Relaxed structures: C4H10NO5Re

Hydrostatic pressure was applied to C4H10NO5Re. The atoms and the lattice relaxed at each pressure.

C4H10NO5Re (Pca21), relaxed in r2SCAN+D3(BJ) (our DFT code):
{"group": "Pca2_1", "cell": {"a": 12.337, "b": 5.685, "c": 10.974}, "sites": [["C", "4a", 0.0058, 0.7684, 0.0519], ["C", "4a", 0.0067, 0.6227, 0.3935], ["C", "4a", 0.0898, 0.567, 0.4909], ["C", "4a", 0.0961, 0.7209, 0.9627], ["H", "4a", 0.0049, 0.29, 0.3122], ["H", "4a", 0.0364, 0.8587, 0.132], ["H", "4a", 0.0454, 0.702, 0.3147], ["H", "4a", 0.0562, 0.2608, 0.928], ["H", "4a", 0.0565, 0.1209, 0.5093], ["H", "4a", 0.1105, 0.5617, 0.7937], ["H", "4a", 0.1242, 0.7298, 0.5263], ["H", "4a", 0.1343, 0.8816, 0.9313], ["H", "4a", 0.1553, 0.4601, 0.4527], ["H", "4a", 0.1569, 0.6042, 0.0018], ["N", "4a", 0.0493, 0.5983, 0.8547], ["O", "4a", 0.0426, 0.4462, 0.5918], ["O", "4a", 0.1183, 0.0931, 0.2723], ["O", "4a", 0.1552, 0.0356, 0.7419], ["O", "4a", 0.2165, 0.1851, 0.0447], ["O", "4a", 0.2493, 0.4915, 0.7443], ["Re", "4a", 0.2338, 0.2005, 0.2007]]}

C4H10NO5Re (Pca21), relaxed in rVV10 (our DFT code):
{"group": "Pca2_1", "cell": {"a": 12.413, "b": 5.695, "c": 11.009}, "sites": [["C", "4a", 0.0054, 0.7688, 0.0529], ["C", "4a", 0.007, 0.6252, 0.3928], ["C", "4a", 0.0903, 0.5717, 0.4907], ["C", "4a", 0.0958, 0.7217, 0.9635], ["H", "4a", 0.0049, 0.2891, 0.3114], ["H", "4a", 0.0357, 0.8581, 0.1339], ["H", "4a", 0.0457, 0.7036, 0.3133], ["H", "4a", 0.056, 0.2572, 0.9267], ["H", "4a", 0.057, 0.1194, 0.5105], ["H", "4a", 0.111, 0.5617, 0.7935], ["H", "4a", 0.1235, 0.7363, 0.5267], ["H", "4a", 0.134, 0.8836, 0.932], ["H", "4a", 0.1568, 0.4662, 0.4528], ["H", "4a", 0.1569, 0.605, 0.0027], ["N", "4a", 0.0493, 0.598, 0.8546], ["O", "4a", 0.0435, 0.4485, 0.5928], ["O", "4a", 0.1161, 0.0896, 0.2716], ["O", "4a", 0.1557, 0.0304, 0.7408], ["O", "4a", 0.2156, 0.1881, 0.0421], ["O", "4a", 0.2499, 0.4929, 0.2461], ["Re", "4a", 0.2328, 0.1995, 0.2]]}

C4H10NO5Re (Pca21), relaxed in HSE06+D3 (VASP):
{"group": "Pca2_1", "cell": {"a": 12.435, "b": 5.78, "c": 11.048}, "sites": [["C", "4a", 0.0031, 0.6209, 0.393], ["C", "4a", 0.0074, 0.7599, 0.0519], ["C", "4a", 0.0845, 0.5723, 0.4915], ["C", "4a", 0.0961, 0.7198, 0.9616], ["H", "4a", 0.003, 0.2944, 0.3121], ["H", "4a", 0.0379, 0.8487, 0.1315], ["H", "4a", 0.042, 0.6982, 0.3148], ["H", "4a", 0.0559, 0.1321, 0.5118], ["H", "4a", 0.06, 0.2643, 0.9253], ["H", "4a", 0.1121, 0.562, 0.7951], ["H", "4a", 0.1162, 0.735, 0.5264], ["H", "4a", 0.1316, 0.8807, 0.9305], ["H", "4a", 0.1517, 0.4709, 0.4555], ["H", "4a", 0.1588, 0.6101, 0.9997], ["N", "4a", 0.0508, 0.5973, 0.8552], ["O", "4a", 0.0376, 0.4533, 0.5907], ["O", "4a", 0.1131, 0.0977, 0.271], ["O", "4a", 0.1627, 0.0253, 0.7402], ["O", "4a", 0.2134, 0.1885, 0.0459], ["O", "4a", 0.2478, 0.4798, 0.7467], ["Re", "4a", 0.2297, 0.1968, 0.2011]]}

C4H10NO5Re (Pca21), at 0.5 GPa, relaxed in r2SCAN+D3(BJ) (our DFT code):
{"group": "Pca2_1", "cell": {"a": 12.224, "b": 5.602, "c": 10.915}, "sites": [["C", "4a", 0.007, 0.7694, 0.0523], ["C", "4a", 0.0093, 0.6271, 0.3935], ["C", "4a", 0.0925, 0.5672, 0.4911], ["C", "4a", 0.0975, 0.7164, 0.9626], ["H", "4a", 0.0057, 0.2892, 0.3126], ["H", "4a", 0.0387, 0.8595, 0.1328], ["H", "4a", 0.0489, 0.7066, 0.3144], ["H", "4a", 0.0534, 0.2529, 0.9281], ["H", "4a", 0.0547, 0.1155, 0.5094], ["H", "4a", 0.1093, 0.5576, 0.7919], ["H", "4a", 0.1287, 0.7308, 0.5269], ["H", "4a", 0.1379, 0.8774, 0.9312], ["H", "4a", 0.1575, 0.5948, 0.0019], ["H", "4a", 0.1577, 0.4563, 0.4526], ["N", "4a", 0.0486, 0.5951, 0.8543], ["O", "4a", 0.0441, 0.4459, 0.5926], ["O", "4a", 0.1199, 0.0903, 0.2743], ["O", "4a", 0.1513, 0.0399, 0.7435], ["O", "4a", 0.2174, 0.178, 0.0439], ["O", "4a", 0.2493, 0.4986, 0.241], ["Re", "4a", 0.2352, 0.2009, 0.2005]]}

C4H10NO5Re (Pca21), at 0.5 GPa, relaxed in rVV10 (our DFT code):
{"group": "Pca2_1", "cell": {"a": 12.339, "b": 5.629, "c": 10.916}, "sites": [["C", "4a", 0.0021, 0.7724, 0.0521], ["C", "4a", 0.007, 0.6316, 0.3943], ["C", "4a", 0.0923, 0.5758, 0.4909], ["C", "4a", 0.0946, 0.7223, 0.9646], ["H", "4a", 0.0045, 0.2937, 0.31], ["H", "4a", 0.0307, 0.8664, 0.1335], ["H", "4a", 0.0445, 0.7137, 0.3141], ["H", "4a", 0.0563, 0.2516, 0.9305], ["H", "4a", 0.0603, 0.1178, 0.5066], ["H", "4a", 0.1125, 0.5569, 0.7944], ["H", "4a", 0.1255, 0.7415, 0.5282], ["H", "4a", 0.1334, 0.885, 0.9322], ["H", "4a", 0.1556, 0.6061, 0.0065], ["H", "4a", 0.159, 0.4718, 0.4506], ["N", "4a", 0.0496, 0.5937, 0.8551], ["O", "4a", 0.0472, 0.4466, 0.5936], ["O", "4a", 0.1148, 0.0896, 0.2694], ["O", "4a", 0.1554, 0.0317, 0.742], ["O", "4a", 0.2172, 0.1877, 0.0393], ["O", "4a", 0.2479, 0.4988, 0.2448], ["Re", "4a", 0.2327, 0.2012, 0.1987]]}

C4H10NO5Re (Pca21), at 0.5 GPa, relaxed in HSE06+D3 (VASP):
{"group": "Pca2_1", "cell": {"a": 12.335, "b": 5.685, "c": 10.975}, "sites": [["C", "4a", 0.0045, 0.6275, 0.3933], ["C", "4a", 0.0077, 0.7596, 0.0528], ["C", "4a", 0.0866, 0.5759, 0.4919], ["C", "4a", 0.0968, 0.7167, 0.9618], ["H", "4a", 0.004, 0.2954, 0.3121], ["H", "4a", 0.0391, 0.8489, 0.1328], ["H", "4a", 0.0437, 0.7067, 0.3147], ["H", "4a", 0.0555, 0.129, 0.5125], ["H", "4a", 0.0588, 0.2559, 0.9264], ["H", "4a", 0.1113, 0.5582, 0.7935], ["H", "4a", 0.1199, 0.7402, 0.5269], ["H", "4a", 0.1331, 0.8796, 0.9303], ["H", "4a", 0.1534, 0.4709, 0.4551], ["H", "4a", 0.1597, 0.604, 0.9999], ["N", "4a", 0.0502, 0.5935, 0.8549], ["O", "4a", 0.0389, 0.4559, 0.5919], ["O", "4a", 0.1141, 0.0949, 0.2718], ["O", "4a", 0.1593, 0.0308, 0.7411], ["O", "4a", 0.214, 0.1836, 0.0441], ["O", "4a", 0.2499, 0.4889, 0.2433], ["Re", "4a", 0.2305, 0.1985, 0.2001]]}

C4H10NO5Re (Pca21), at 1 GPa, relaxed in r2SCAN+D3(BJ) (our DFT code):
{"group": "Pca2_1", "cell": {"a": 12.146, "b": 5.535, "c": 10.858}, "sites": [["C", "4a", 0.0066, 0.7698, 0.0525], ["C", "4a", 0.0105, 0.6318, 0.3936], ["C", "4a", 0.0944, 0.57, 0.4913], ["C", "4a", 0.0977, 0.7141, 0.963], ["H", "4a", 0.0062, 0.29, 0.3125], ["H", "4a", 0.0383, 0.8613, 0.1334], ["H", "4a", 0.0503, 0.7123, 0.3142], ["H", "4a", 0.0522, 0.2463, 0.9288], ["H", "4a", 0.055, 0.1134, 0.5088], ["H", "4a", 0.109, 0.5543, 0.7912], ["H", "4a", 0.1313, 0.7348, 0.5274], ["H", "4a", 0.1392, 0.8759, 0.9315], ["H", "4a", 0.1574, 0.5899, 0.0029], ["H", "4a", 0.1596, 0.4573, 0.4521], ["N", "4a", 0.0482, 0.5921, 0.8543], ["O", "4a", 0.0457, 0.4469, 0.5932], ["O", "4a", 0.12, 0.0894, 0.2744], ["O", "4a", 0.1496, 0.0426, 0.7448], ["O", "4a", 0.2184, 0.1746, 0.0427], ["O", "4a", 0.2479, 0.5046, 0.239], ["Re", "4a", 0.2357, 0.202, 0.1999]]}

C4H10NO5Re (Pca21), at 1 GPa, relaxed in rVV10 (our DFT code):
{"group": "Pca2_1", "cell": {"a": 12.261, "b": 5.572, "c": 10.851}, "sites": [["C", "4a", 0.0006, 0.7747, 0.0517], ["C", "4a", 0.008, 0.6359, 0.395], ["C", "4a", 0.0944, 0.7211, 0.9653], ["C", "4a", 0.0945, 0.5777, 0.491], ["H", "4a", 0.0046, 0.2956, 0.3094], ["H", "4a", 0.0286, 0.8712, 0.1334], ["H", "4a", 0.0453, 0.7198, 0.3144], ["H", "4a", 0.0553, 0.2464, 0.9325], ["H", "4a", 0.0615, 0.1151, 0.5043], ["H", "4a", 0.1128, 0.5532, 0.7945], ["H", "4a", 0.1283, 0.7443, 0.5291], ["H", "4a", 0.1343, 0.8842, 0.9325], ["H", "4a", 0.1549, 0.6035, 0.0087], ["H", "4a", 0.1612, 0.4734, 0.4493], ["N", "4a", 0.0495, 0.5906, 0.8553], ["O", "4a", 0.0499, 0.4451, 0.5941], ["O", "4a", 0.1144, 0.089, 0.2686], ["O", "4a", 0.1542, 0.0332, 0.7433], ["O", "4a", 0.2183, 0.1854, 0.0375], ["O", "4a", 0.2465, 0.504, 0.2433], ["Re", "4a", 0.2331, 0.2023, 0.1979]]}

C4H10NO5Re (Pca21), at 1 GPa, relaxed in HSE06+D3 (VASP):
{"group": "Pca2_1", "cell": {"a": 12.262, "b": 5.607, "c": 10.907}, "sites": [["C", "4a", 0.0069, 0.6309, 0.3929], ["C", "4a", 0.0077, 0.7604, 0.0534], ["C", "4a", 0.0891, 0.5773, 0.4921], ["C", "4a", 0.0971, 0.714, 0.962], ["H", "4a", 0.0053, 0.2937, 0.3124], ["H", "4a", 0.0395, 0.8504, 0.1339], ["H", "4a", 0.0466, 0.7104, 0.314], ["H", "4a", 0.0551, 0.1252, 0.5125], ["H", "4a", 0.0563, 0.2495, 0.9262], ["H", "4a", 0.1097, 0.5561, 0.7919], ["H", "4a", 0.1233, 0.7431, 0.5273], ["H", "4a", 0.1351, 0.8776, 0.9308], ["H", "4a", 0.1559, 0.4695, 0.4552], ["H", "4a", 0.1592, 0.5968, 0.0002], ["N", "4a", 0.0491, 0.5919, 0.8545], ["O", "4a", 0.0406, 0.4565, 0.5928], ["O", "4a", 0.1161, 0.092, 0.2731], ["O", "4a", 0.1558, 0.0337, 0.742], ["O", "4a", 0.2153, 0.1795, 0.0429], ["O", "4a", 0.2493, 0.4951, 0.2413], ["Re", "4a", 0.2321, 0.1989, 0.1998]]}

C4H10NO5Re (Pca21), at 1.5 GPa, relaxed in r2SCAN+D3(BJ) (our DFT code):
{"group": "Pca2_1", "cell": {"a": 12.077, "b": 5.481, "c": 10.811}, "sites": [["C", "4a", 0.0058, 0.7711, 0.0525], ["C", "4a", 0.0113, 0.6355, 0.3939], ["C", "4a", 0.0961, 0.572, 0.4913], ["C", "4a", 0.0978, 0.7128, 0.9635], ["H", "4a", 0.0065, 0.2907, 0.3123], ["H", "4a", 0.0374, 0.8639, 0.1338], ["H", "4a", 0.0511, 0.717, 0.3142], ["H", "4a", 0.0514, 0.2414, 0.9298], ["H", "4a", 0.0557, 0.1111, 0.5078], ["H", "4a", 0.109, 0.5518, 0.7909], ["H", "4a", 0.1336, 0.7379, 0.5277], ["H", "4a", 0.1401, 0.8753, 0.9318], ["H", "4a", 0.1572, 0.587, 0.0041], ["H", "4a", 0.1612, 0.4582, 0.4513], ["N", "4a", 0.0481, 0.5899, 0.8543], ["O", "4a", 0.0475, 0.4469, 0.5937], ["O", "4a", 0.1199, 0.089, 0.2741], ["O", "4a", 0.1485, 0.0444, 0.7459], ["O", "4a", 0.2193, 0.1727, 0.0416], ["O", "4a", 0.2467, 0.5095, 0.2376], ["Re", "4a", 0.236, 0.2032, 0.1994]]}

C4H10NO5Re (Pca21), at 1.5 GPa, relaxed in rVV10 (our DFT code):
{"group": "Pca2_1", "cell": {"a": 12.188, "b": 5.526, "c": 10.797}, "sites": [["C", "4a", 0, 0.2237, 0.5516], ["C", "4a", 0.0092, 0.6391, 0.3954], ["C", "4a", 0.0946, 0.7192, 0.9657], ["C", "4a", 0.0965, 0.5784, 0.4911], ["H", "4a", 0.0047, 0.2966, 0.3092], ["H", "4a", 0.028, 0.8741, 0.1336], ["H", "4a", 0.0466, 0.7241, 0.3145], ["H", "4a", 0.054, 0.2418, 0.9338], ["H", "4a", 0.0617, 0.1125, 0.503], ["H", "4a", 0.1129, 0.5498, 0.7943], ["H", "4a", 0.1312, 0.7453, 0.5297], ["H", "4a", 0.1358, 0.8821, 0.9328], ["H", "4a", 0.1546, 0.5996, 0.0102], ["H", "4a", 0.1631, 0.4729, 0.4484], ["N", "4a", 0.0493, 0.5879, 0.8554], ["O", "4a", 0.0519, 0.4438, 0.5945], ["O", "4a", 0.1143, 0.0885, 0.2685], ["O", "4a", 0.1529, 0.0346, 0.7446], ["O", "4a", 0.219, 0.1822, 0.0363], ["O", "4a", 0.2453, 0.5082, 0.2416], ["Re", "4a", 0.2336, 0.2029, 0.1974]]}

C4H10NO5Re (Pca21), at 1.5 GPa, relaxed in HSE06+D3 (VASP):
{"group": "Pca2_1", "cell": {"a": 12.182, "b": 5.549, "c": 10.861}, "sites": [["C", "4a", 0.0074, 0.762, 0.0535], ["C", "4a", 0.0084, 0.6331, 0.3928], ["C", "4a", 0.0911, 0.5779, 0.4922], ["C", "4a", 0.0975, 0.7125, 0.9625], ["H", "4a", 0.0056, 0.2922, 0.3125], ["H", "4a", 0.039, 0.8531, 0.1343], ["H", "4a", 0.0486, 0.7125, 0.3135], ["H", "4a", 0.0547, 0.245, 0.9262], ["H", "4a", 0.0552, 0.1222, 0.5115], ["H", "4a", 0.1093, 0.5546, 0.7913], ["H", "4a", 0.1257, 0.7451, 0.5276], ["H", "4a", 0.1371, 0.8763, 0.9314], ["H", "4a", 0.1581, 0.4687, 0.4549], ["H", "4a", 0.159, 0.5921, 0.0012], ["N", "4a", 0.0487, 0.5909, 0.8545], ["O", "4a", 0.0423, 0.456, 0.5932], ["O", "4a", 0.1165, 0.0904, 0.2733], ["O", "4a", 0.1538, 0.0356, 0.7434], ["O", "4a", 0.2167, 0.1763, 0.0421], ["O", "4a", 0.2484, 0.4996, 0.24], ["Re", "4a", 0.233, 0.1993, 0.1997]]}

C4H10NO5Re (Pca21), at 2 GPa, relaxed in r2SCAN+D3(BJ) (our DFT code):
{"group": "Pca2_1", "cell": {"a": 12.033, "b": 5.447, "c": 10.722}, "sites": [["C", "4a", 0.0014, 0.7762, 0.0512], ["C", "4a", 0.0104, 0.6404, 0.396], ["C", "4a", 0.0958, 0.7156, 0.9649], ["C", "4a", 0.0977, 0.575, 0.4913], ["H", "4a", 0.0057, 0.2967, 0.3104], ["H", "4a", 0.0306, 0.8746, 0.1327], ["H", "4a", 0.0484, 0.7269, 0.3156], ["H", "4a", 0.0526, 0.2392, 0.9349], ["H", "4a", 0.0601, 0.1102, 0.5027], ["H", "4a", 0.1113, 0.5474, 0.7929], ["H", "4a", 0.1348, 0.7415, 0.5293], ["H", "4a", 0.1383, 0.8783, 0.9321], ["H", "4a", 0.1552, 0.5925, 0.009], ["H", "4a", 0.1631, 0.4651, 0.4482], ["N", "4a", 0.0487, 0.5861, 0.8551], ["O", "4a", 0.0519, 0.4426, 0.5941], ["O", "4a", 0.1176, 0.091, 0.2705], ["O", "4a", 0.1498, 0.044, 0.747], ["O", "4a", 0.221, 0.175, 0.0383], ["O", "4a", 0.2452, 0.5133, 0.2373], ["Re", "4a", 0.2356, 0.2053, 0.1978]]}

C4H10NO5Re (Pca21), at 2 GPa, relaxed in rVV10 (our DFT code):
{"group": "Pca2_1", "cell": {"a": 12.126, "b": 5.485, "c": 10.752}, "sites": [["C", "4a", 0.0001, 0.2236, 0.552], ["C", "4a", 0.0095, 0.6414, 0.3952], ["C", "4a", 0.0951, 0.7183, 0.9662], ["C", "4a", 0.0973, 0.5805, 0.4911], ["H", "4a", 0.0047, 0.2962, 0.3092], ["H", "4a", 0.0278, 0.875, 0.1343], ["H", "4a", 0.0471, 0.7263, 0.3139], ["H", "4a", 0.0538, 0.2382, 0.9336], ["H", "4a", 0.0619, 0.1116, 0.5029], ["H", "4a", 0.1132, 0.5492, 0.7937], ["H", "4a", 0.1323, 0.7486, 0.5298], ["H", "4a", 0.1369, 0.8821, 0.9333], ["H", "4a", 0.1551, 0.5973, 0.0109], ["H", "4a", 0.1641, 0.4741, 0.4482], ["N", "4a", 0.0495, 0.587, 0.8553], ["O", "4a", 0.0526, 0.4451, 0.595], ["O", "4a", 0.1143, 0.0882, 0.2686], ["O", "4a", 0.1518, 0.0365, 0.7455], ["O", "4a", 0.2199, 0.1805, 0.0352], ["O", "4a", 0.2443, 0.5124, 0.2403], ["Re", "4a", 0.2339, 0.204, 0.197]]}

C4H10NO5Re (Pca21), at 2 GPa, relaxed in HSE06+D3 (VASP):
{"group": "Pca2_1", "cell": {"a": 12.086, "b": 5.504, "c": 10.822}, "sites": [["C", "4a", 0.0081, 0.7618, 0.0539], ["C", "4a", 0.0087, 0.6363, 0.3929], ["C", "4a", 0.0917, 0.5804, 0.4928], ["C", "4a", 0.0986, 0.7112, 0.9624], ["H", "4a", 0.0062, 0.2924, 0.3128], ["H", "4a", 0.0404, 0.8534, 0.1349], ["H", "4a", 0.0494, 0.7164, 0.3137], ["H", "4a", 0.0548, 0.1208, 0.512], ["H", "4a", 0.0549, 0.2408, 0.9263], ["H", "4a", 0.1093, 0.5533, 0.7902], ["H", "4a", 0.1267, 0.7486, 0.5285], ["H", "4a", 0.1387, 0.8761, 0.9312], ["H", "4a", 0.1592, 0.47, 0.4555], ["H", "4a", 0.1605, 0.5894, 0.0009], ["N", "4a", 0.0488, 0.5894, 0.8543], ["O", "4a", 0.0423, 0.4574, 0.5939], ["O", "4a", 0.1165, 0.0896, 0.2734], ["O", "4a", 0.1519, 0.0397, 0.7438], ["O", "4a", 0.2172, 0.1744, 0.041], ["O", "4a", 0.2469, 0.505, 0.238], ["Re", "4a", 0.2332, 0.2011, 0.1989]]}
